Crystal record: Ta5Nb3N12 (Pm)

This crystal was derived from Ta2N3 (Pnma) by replacing 37.5% of the Ta by Nb in an ordered pattern.

Method
Our DFT code relaxed the cell in r2SCAN, with our DFT code's soft PAW datasets, plane waves to 500 eV, Gaussian smearing of 0.1 eV. That geometry also served for the hybrid HSE06 (our DFT code). A copy was also relaxed with the machine-learned potential PET-OMAD-S.

Computing times, on virtual CPUs of a shared AMD EPYC server
Method | k-points | One run
r2SCAN (our DFT code) | 4×12×4 | 4.5 min on 1 CPU
r2SCAN (VASP) | 4×12×4 | not given
r2SCAN+SOC (our DFT code) | 4×12×4 | 4.1 min on 4 CPUs
HSE06 (our DFT code) | 4×11×4 | 2.6 min on 8 CPUs
HISS (our DFT code) | 4×11×4 | 3.3 min on 8 CPUs
PET-OMAD-S | n/a | under 1 s on 1 CPU
One run is the wall time to compute the 20-atom cell from scratch, at fixed geometry with those k-points, plus any analysis of its bands, orbitals and charges, which differs between methods.

HSE06 tends to make a metal's bands too wide and its moments too large, so a GGA is often nearer to measurement. The density of states is a broadened average over interpolated bands, and can be 20% or more from the value at the Fermi level itself.

Structure
The crystal is monoclinic (Pm). Its primitive cell in extended XYZ format, in Å:
20
Lattice="8.1547 0 0.1243 0 2.9874 0 0.1229 0 8.2244" pbc="T T T"
N 1.148 0.747 7.82
N 7.131 2.241 0.529
N 3.221 2.241 3.71
N 5.065 0.747 4.64
N 2.254 0.747 1.769
N 6.025 2.241 6.576
N 1.881 2.241 5.624
N 6.4 0.747 2.738
N 3.766 0.747 7.222
N 4.514 2.241 1.127
N 0.367 2.241 3.074
N 7.893 0.747 5.274
Ta 0.123 0.747 1.52
Ta 8.156 2.241 6.829
Ta 3.924 2.241 5.73
Ta 4.35 0.747 2.615
Ta 6.644 2.241 4.315
Nb 1.637 0.747 4.031
Nb 2.454 2.241 0.247
Nb 5.824 0.747 8.098

Properties
Method | Formation energy (eV/atom) | Volume per atom (Å³) | Bulk modulus (GPa) | Density of states within 0.4 eV of E_F (states/eV per atom)
r2SCAN | −1.201 | 10.02 | n/a | 0.24
HSE06 | n/a | n/a | n/a | 0.19
PET-OMAD-S | −1.221 | 9.82 | 322 | n/a

It has no band gap in r2SCAN, and the states at the Fermi level are mainly Ta d, Nb d and N p. It has none in HSE06 or HISS either.

Stability
At 0 K, PET-OMAD-S finds no imaginary vibration in a supercell of 80 atoms. Its r2SCAN energy of mixing from Ta2N3 and Nb2N3 in the Pnma structure is −7 meV/atom.